Crystal record: MgHg3S3Te (P3m1)

MgHg3S3Te was derived from MgZn3S3Te (P3m1; itself made from ZnS by substitution) by replacing Zn by Hg.

The geometry is from r2SCAN (VASP, 500 eV cutoff) under symmetry constraints. Values from PBEsol (VASP) and the machine-learned potential PET-OMat-S follow a separate relaxation.

Computing times, on virtual CPUs of a shared Intel Xeon server
Method | k-points | One run
r2SCAN (VASP) | 7×7×1 | 5.4 min on 6 CPUs
PBEsol (VASP) | 7×7×1 | 2.6 min on 2 CPUs
SCAN (VASP) | 7×7×1 | 37 min on 2 CPUs
HSE06 (VASP) | 4×4×1 | 6.5 min on 16 CPUs
PET-OMat-S | n/a | under 1 s on 1 CPU
One run is the wall time to compute the 16-atom cell from scratch, at fixed geometry with those k-points, plus any analysis of its bands, orbitals and charges, which differs between methods.

The formation energy's elemental references include the S8 molecule.

Trigonal, P3m1 (No. 156), with a = 4.267 Å, c = 27.871 Å
Mg 1a (0, 0, 0.9924), 1a (0, 0, 0.4905)
S 1c (2/3, 1/3, 0.4701), 1a (0, 0, 0.3479), 1a (0, 0, 0.0805), 1c (2/3, 1/3, 0.9718), 1b (1/3, 2/3, 0.7286), 1a (0, 0, 0.8497)
Hg 1c (2/3, 1/3, 0.3766), 1b (1/3, 2/3, 0.1092), 1a (0, 0, 0.2565), 1c (2/3, 1/3, 0.8788), 1b (1/3, 2/3, 0.6375), 1a (0, 0, 0.7569)
Te 1b (1/3, 2/3, 0.2113), 1a (0, 0, 0.5918)

Property | Method and value
Formation energy (eV/atom) | r2SCAN gives −0.491, PBEsol gives −0.417, PET-OMat-S gives −0.396
Volume per atom (Å³) | r2SCAN gives 27.46, PBEsol gives 26.88, PET-OMat-S gives 28.26
Bulk modulus (GPa) | PET-OMat-S gives 44

It has no band gap in r2SCAN.

At 0 K, PET-OMat-S finds no imaginary vibration in a supercell of 64 atoms.